Relaxed structures: Cu2InSeS2

In Cu2InSeS2, one Se atom in 6 was replaced by As, Sb or Te. All runs used one cell of 36 atoms, in which the atoms and the lattice relaxed.

Cu2InSeS2 (Cc), relaxed in HSE06:
{"group": "Cc", "cell": {"a": 6.85, "b": 11.721, "c": 6.782, "beta": 111.5}, "sites": [["Cu", "4a", 0.4958, 0.2539, 0.0216], ["Cu", "4a", 0.4986, 0.4265, 0.5008], ["In", "4a", 0.0111, 0.4136, 0.0143], ["S", "4a", 0.365, 0.0889, 0.1196], ["S", "4a", 0.3958, 0.4174, 0.1414], ["Se", "4a", 0.3708, 0.2651, 0.6405]]}

As substituting for Se in Cu2InSeS2 (Cc), 1 in 6, relaxed in r2SCAN:
36
Lattice="1.0332 -5.8504 6.3068 1.0527 5.8289 6.2836 -9.1287 -0.0278 6.3722" pbc="T T T"
Cu -1.183 -0.849 3.165
S -2.175 0.971 4.066
Cu -2.361 0.853 6.314
Cu 0.943 2.92 6.439
Cu -2.434 -2.854 6.466
In -5.736 -1.133 6.463
S -6.917 1.039 7.074
S -0.177 1.021 7.06
Se -0.175 -3.126 7.224
S -3.368 -0.947 7.23
Se -3.577 2.728 7.202
S 0.065 4.862 7.2
Cu -3.507 -0.86 9.48
In -3.485 -4.831 9.591
Cu -7.036 -3.032 9.63
Cu -0.194 -2.969 9.605
In -6.854 0.977 9.568
In -0.105 1.011 9.566
Cu -3.605 2.874 9.587
S -8.119 -1.097 10.24
S -1.331 -1.076 10.225
S -4.704 4.776 10.225
Se -4.785 -2.727 10.329
S -4.522 0.967 10.396
Se -8.086 3.065 10.447
Se -1.353 3.115 10.36
Cu -4.7 0.812 12.641
Cu -8.076 -5.019 12.691
Cu -4.789 -2.904 12.734
In -1.256 -1.036 12.724
In -8.048 -1.074 12.752
S -2.507 1.057 13.365
S -5.71 -1 13.554
As -5.97 2.585 13.558
Cu -5.857 -0.919 15.805
S -6.889 0.89 16.709

As substituting for Se in Cu2InSeS2 (Cc), 1 in 6, relaxed in PBEsol:
36
Lattice="1.0302 -5.8074 6.2564 1.0477 5.7883 6.2358 -9.0484 -0.0248 6.3149" pbc="T T T"
Cu -1.165 -0.839 3.138
S -2.136 0.964 4.036
Cu -2.331 0.848 6.262
Cu -2.413 -2.833 6.412
In -5.689 -1.127 6.418
Cu 0.922 2.903 6.386
S -0.18 1.031 6.992
S -6.863 1.05 6.997
Se -3.551 2.694 7.147
S 0.088 4.834 7.147
Se -0.178 -3.118 7.168
S -3.321 -0.937 7.174
Cu -3.463 -0.848 9.403
In -3.448 -4.796 9.517
Cu -0.19 -2.943 9.529
In -6.791 0.972 9.487
In -0.095 1.006 9.494
Cu -3.572 2.857 9.51
Cu -6.974 -3.004 9.565
S -8.056 -1.102 10.139
S -1.321 -1.081 10.132
S -4.667 4.727 10.135
Se -4.741 -2.688 10.246
S -4.46 0.961 10.311
Se -1.343 3.113 10.28
Se -8.021 3.063 10.356
Cu -4.638 0.801 12.533
Cu -7.994 -4.977 12.582
Cu -4.742 -2.88 12.627
In -7.97 -1.062 12.647
In -1.236 -1.023 12.627
S -2.486 1.073 13.247
S -5.634 -0.988 13.445
As -5.924 2.549 13.455
Cu -5.788 -0.908 15.674
S -6.801 0.883 16.575

As substituting for Se in Cu2InSeS2 (Cc), 1 in 6, relaxed in HSE06:
36
Lattice="0.9743 -5.8764 6.2971 1.0041 5.8589 6.276 -9.2697 -0.0344 6.4647" pbc="T T T"
Cu -1.24 -0.855 3.182
S -2.251 0.977 4.079
Cu -2.457 0.871 6.339
Cu 0.845 2.905 6.435
Cu -2.532 -2.859 6.497
In -5.838 -1.106 6.505
S -0.237 0.98 7.084
Se -0.24 -3.126 7.216
S -7.033 1.02 7.159
Se -3.645 2.772 7.243
S -0.004 4.874 7.197
S -3.496 -0.944 7.261
Cu -3.647 -0.843 9.533
In -3.605 -4.855 9.624
Cu -0.279 -2.971 9.627
In -7.011 0.962 9.636
In -0.207 0.993 9.575
Cu -3.714 2.911 9.637
Cu -7.204 -3.06 9.713
Se -4.925 -2.756 10.328
S -8.275 -1.09 10.321
S -1.439 -1.058 10.266
S -4.823 4.837 10.289
Se -1.432 3.111 10.368
S -4.694 1.009 10.45
Se -8.206 3.048 10.546
In -1.38 -1.029 12.747
Cu -4.873 0.754 12.681
Cu -8.282 -5.043 12.779
Cu -4.947 -2.921 12.775
In -8.252 -1.094 12.826
S -2.652 1.041 13.404
S -5.929 -1.012 13.614
As -6.14 2.602 13.577
Cu -6.071 -0.92 15.879
S -7.141 0.893 16.766

Sb substituting for Se in Cu2InSeS2 (Cc), 1 in 6, relaxed in r2SCAN:
36
Lattice="1.0203 -5.879 6.3302 1.0504 5.8535 6.3016 -9.1758 -0.0389 6.4119" pbc="T T T"
Cu -1.202 -0.857 3.191
S -2.183 0.98 4.078
Cu -2.387 0.871 6.328
Cu 0.745 2.921 6.403
Cu -2.456 -2.86 6.484
In -5.717 -1.047 6.455
S -0.214 0.996 7.106
S -6.959 1.067 7.113
Se -3.598 2.747 7.227
S 0.049 4.887 7.237
Se -0.197 -3.142 7.26
S -3.365 -0.939 7.254
Cu -3.523 -0.859 9.507
In -3.496 -4.848 9.61
Cu -0.207 -2.981 9.646
In -6.895 0.959 9.609
In -0.136 1.008 9.621
Cu -3.628 2.898 9.619
Cu -7.086 -3.067 9.873
S -4.716 4.82 10.241
S -8.175 -1.105 10.308
S -1.351 -1.087 10.27
Se -4.797 -2.746 10.362
S -4.55 0.974 10.406
Se -1.372 3.126 10.394
Se -8.116 3.059 10.485
Cu -4.663 0.647 12.622
Cu -8.141 -5.053 12.777
Cu -4.825 -2.919 12.78
In -8.118 -1.105 12.826
In -1.285 -1.051 12.768
S -2.526 1.057 13.398
S -5.771 -1.037 13.621
Sb -6.042 2.547 13.632
Cu -5.898 -0.93 15.881
S -6.964 0.852 16.811

Sb substituting for Se in Cu2InSeS2 (Cc), 1 in 6, relaxed in PBEsol:
36
Lattice="1.0167 -5.8333 6.2786 1.0434 5.8102 6.2528 -9.0969 -0.0348 6.3557" pbc="T T T"
Cu -1.185 -0.846 3.165
S -2.145 0.973 4.049
Cu -2.361 0.866 6.276
Cu 0.726 2.909 6.347
Cu -2.435 -2.839 6.431
In -5.673 -1.044 6.413
S -0.22 1.006 7.036
S -6.907 1.078 7.037
Se -0.201 -3.131 7.206
S -3.319 -0.93 7.198
Se -3.576 2.711 7.173
S 0.069 4.86 7.185
Cu -3.482 -0.849 9.43
In -3.462 -4.813 9.536
In -6.833 0.954 9.528
In -0.128 1.003 9.547
Cu -3.598 2.879 9.542
Cu -0.203 -2.953 9.571
Cu -7.027 -3.036 9.806
S -8.117 -1.108 10.206
S -1.344 -1.092 10.174
S -4.684 4.765 10.152
Se -4.755 -2.706 10.278
S -4.489 0.968 10.319
Se -1.366 3.123 10.314
Se -8.052 3.057 10.392
Cu -4.6 0.641 12.513
Cu -8.061 -5.006 12.669
Cu -4.782 -2.892 12.669
In -8.042 -1.09 12.719
In -1.267 -1.039 12.669
S -2.505 1.072 13.28
S -5.697 -1.022 13.513
Sb -6.001 2.508 13.529
Cu -5.832 -0.917 15.748
S -6.88 0.845 16.678

Sb substituting for Se in Cu2InSeS2 (Cc), 1 in 6, relaxed in HSE06:
36
Lattice="0.9587 -5.9044 6.3061 1.0011 5.8995 6.2946 -9.312 -0.0389 6.4989" pbc="T T T"
Cu -1.259 -0.863 3.197
S -2.254 0.99 4.081
Cu -2.481 0.905 6.346
Cu 0.617 2.912 6.393
Cu -2.56 -2.858 6.506
In -5.826 -1.02 6.503
S -0.274 0.957 7.123
Se -0.269 -3.14 7.236
S -7.068 1.059 7.192
S -0.013 4.913 7.224
S -3.496 -0.926 7.271
Se -3.656 2.807 7.272
Cu -3.664 -0.822 9.55
In -3.618 -4.867 9.633
In -0.238 1.001 9.621
Cu -0.29 -2.975 9.659
In -7.049 0.961 9.67
Cu -3.73 2.957 9.671
Cu -7.245 -3.085 9.953
Se -4.932 -2.766 10.34
S -1.459 -1.057 10.299
S -4.831 4.901 10.31
S -8.323 -1.086 10.371
Se -1.444 3.138 10.394
S -4.724 1.037 10.46
Se -8.223 3.059 10.583
Cu -4.836 0.589 12.649
Cu -8.343 -5.064 12.836
Cu -4.981 -2.921 12.802
In -1.411 -1.022 12.78
In -8.322 -1.116 12.882
S -2.678 1.059 13.428
Sb -6.228 2.567 13.634
S -5.991 -1.036 13.669
Cu -6.104 -0.91 15.942
S -7.209 0.88 16.841

Te substituting for Se in Cu2InSeS2 (Cc), 1 in 6, relaxed in r2SCAN:
36
Lattice="1.0561 -5.8615 6.3399 1.0635 5.8542 6.3319 -9.1579 -0.0101 6.3937" pbc="T T T"
Cu -1.176 -0.858 3.192
S -2.184 0.971 4.088
Cu -2.354 0.866 6.343
Cu 1.051 -5.002 6.372
In -5.656 -0.94 6.421
Cu 0.828 2.967 6.413
Cu -2.428 -2.874 6.473
S -0.18 1.039 7.112
S -6.967 1.081 7.132
Se -0.175 -3.123 7.252
S -3.334 -0.955 7.263
Se -3.574 2.736 7.253
S 0.031 4.896 7.263
Cu -3.499 -0.875 9.52
In -3.461 -4.829 9.6
Cu -0.204 -2.977 9.636
In -6.876 1.002 9.641
In -0.079 1.026 9.624
Cu -3.601 2.881 9.646
Cu -7.018 -3.001 9.838
S -8.144 -1.066 10.336
S -1.317 -1.068 10.273
S -4.71 4.81 10.255
Se -4.731 -2.741 10.44
S -4.52 0.953 10.411
Se -8.151 3.101 10.443
Se -1.346 3.126 10.416
Cu -4.627 0.739 12.653
Cu -4.769 -2.893 12.833
In -8.061 -1.04 12.845
In -1.244 -1.04 12.777
S -2.475 1.056 13.423
S -5.71 -0.999 13.632
Te -5.949 2.681 13.634
Cu -5.863 -0.881 15.894
S -6.898 0.916 16.837

Te substituting for Se in Cu2InSeS2 (Cc), 1 in 6, relaxed in PBEsol:
36
Lattice="1.0514 -5.8162 6.2901 1.0585 5.8097 6.2829 -9.0781 -0.0095 6.3375" pbc="T T T"
Cu -1.157 -0.85 3.166
S -2.146 0.962 4.06
Cu 1.053 -4.964 6.321
Cu -2.327 0.858 6.291
Cu -2.408 -2.855 6.42
In -5.605 -0.935 6.371
Cu 0.816 2.949 6.362
S -0.186 1.05 7.043
S -6.915 1.089 7.059
Se -0.178 -3.115 7.197
S -3.285 -0.949 7.209
Se -3.55 2.697 7.198
S 0.053 4.864 7.213
Cu -3.458 -0.867 9.443
In -3.426 -4.794 9.527
Cu -0.201 -2.953 9.561
In -6.812 0.994 9.563
In -0.072 1.018 9.552
Cu -3.57 2.861 9.569
Cu -6.961 -2.974 9.76
S -8.083 -1.073 10.237
S -1.309 -1.077 10.179
S -4.676 4.753 10.16
S -4.458 0.944 10.329
Se -1.338 3.12 10.336
Se -4.694 -2.702 10.357
Se -8.085 3.096 10.355
Cu -4.57 0.731 12.549
Cu -4.728 -2.873 12.728
In -7.985 -1.029 12.742
In -1.225 -1.032 12.679
S -2.455 1.068 13.305
S -5.636 -0.988 13.526
Te -5.901 2.646 13.527
Cu -5.796 -0.871 15.763
S -6.813 0.906 16.704

Te substituting for Se in Cu2InSeS2 (Cc), 1 in 6, relaxed in HSE06:
36
Lattice="0.9919 -5.9012 6.3226 1.003 5.8818 6.3028 -9.3116 -0.0193 6.4862" pbc="T T T"
Cu -1.245 -0.863 3.205
S -2.268 0.985 4.094
Cu 0.971 -5.037 6.36
Cu -2.465 0.87 6.36
Cu 0.745 2.962 6.395
Cu -2.517 -2.895 6.514
In -5.78 -0.939 6.47
S -0.25 1.008 7.118
Se -0.226 -3.125 7.248
S -7.097 1.05 7.205
S -0.068 4.909 7.237
S -3.473 -0.962 7.278
Se -3.671 2.773 7.254
In -3.598 -4.885 9.627
Cu -3.646 -0.887 9.555
In -0.199 1.01 9.613
Cu -0.29 -2.993 9.651
In -7.044 0.968 9.696
Cu -3.734 2.893 9.67
Cu -7.2 -3.04 9.924
S -1.432 -1.06 10.286
S -4.852 4.852 10.293
Se -4.884 -2.79 10.435
S -8.322 -1.065 10.415
S -4.7 0.962 10.431
Se -1.45 3.118 10.405
Se -8.284 3.079 10.522
Cu -4.829 0.719 12.68
In -1.402 -1.043 12.772
Cu -4.96 -2.929 12.857
In -8.282 -1.051 12.913
S -2.641 1.03 13.438
S -5.941 -1.02 13.658
Te -6.14 2.69 13.66
Cu -6.104 -0.902 15.932
S -7.179 0.899 16.867
